Relaxed structures: In3Sb2As

A uniaxial stress strained In3Sb2As along [110]. Positive strain is tensile. Indices refer to the conventional cell of the ordered crystal (I4/mmm). On the cubic axes of the simpler crystal in which Sb and As aren't told apart, [110] is of the type <100>. The atoms and the rest of the lattice relaxed, so that the only stress is the imposed one.

In3Sb2As (I4/mmm), -0.8% uniaxial strain along [110], relaxed in r2SCAN (VASP):
{"group": "Fmmm", "cell": {"a": 5.924, "b": 5.981, "c": 17.914}, "sites": [["As", "4a", 0, 0, 0], ["In", "4b", 0, 0, 0.5], ["In", "8i", 0, 0, 0.1571], ["Sb", "8i", 0, 0, 0.3323]]}

In3Sb2As (I4/mmm), -0.8% uniaxial strain along [110], relaxed in PBEsol (GPAW):
{"group": "Fmmm", "cell": {"a": 5.856, "b": 5.915, "c": 17.726}, "sites": [["As", "4a", 0, 0, 0], ["In", "4b", 0, 0, 0.5], ["In", "8i", 0, 0, 0.1573], ["Sb", "8i", 0, 0, 0.3311]]}

In3Sb2As (I4/mmm), +0.8% uniaxial strain along [110], relaxed in r2SCAN (VASP):
{"group": "Fmmm", "cell": {"a": 5.962, "b": 6.02, "c": 17.862}, "sites": [["As", "4a", 0, 0, 0], ["In", "4b", 0, 0, 0.5], ["In", "8i", 0, 0, 0.1574], ["Sb", "8i", 0, 0, 0.3324]]}

In3Sb2As (I4/mmm), +0.8% uniaxial strain along [110], relaxed in PBEsol (GPAW):
{"group": "Fmmm", "cell": {"a": 5.892, "b": 5.95, "c": 17.684}, "sites": [["As", "4a", 0, 0, 0], ["In", "4b", 0, 0, 0.5], ["In", "8i", 0, 0, 0.1576], ["Sb", "8i", 0, 0, 0.3312]]}

In3Sb2As (I4/mmm), +1.6% uniaxial strain along [110], relaxed in r2SCAN (VASP):
{"group": "Fmmm", "cell": {"a": 5.954, "b": 6.067, "c": 17.842}, "sites": [["As", "4a", 0, 0, 0], ["In", "4b", 0, 0, 0.5], ["In", "8i", 0, 0, 0.1576], ["Sb", "8i", 0, 0, 0.3324]]}

In3Sb2As (I4/mmm), +1.6% uniaxial strain along [110], relaxed in PBEsol (GPAW):
{"group": "Fmmm", "cell": {"a": 5.883, "b": 5.997, "c": 17.665}, "sites": [["As", "4a", 0, 0, 0], ["In", "4b", 0, 0, 0.5], ["In", "8i", 0, 0, 0.1577], ["Sb", "8i", 0, 0, 0.3313]]}

In3Sb2As (I4/mmm), +1.6% uniaxial strain along [110], other dimensions held, relaxed in r2SCAN (VASP):
{"group": "Fmmm", "cell": {"a": 5.972, "b": 6.067, "c": 17.887}, "sites": [["As", "4a", 0, 0, 0], ["In", "4b", 0, 0, 0.5], ["In", "8i", 0, 0, 0.1574], ["Sb", "8i", 0, 0, 0.3325]]}

In3Sb2As (I4/mmm), +1.6% uniaxial strain along [110], other dimensions held, relaxed in PBEsol (GPAW):
{"group": "Fmmm", "cell": {"a": 5.903, "b": 5.997, "c": 17.705}, "sites": [["As", "4a", 0, 0, 0], ["In", "4b", 0, 0, 0.5], ["In", "8i", 0, 0, 0.1577], ["Sb", "8i", 0, 0, 0.3314]]}
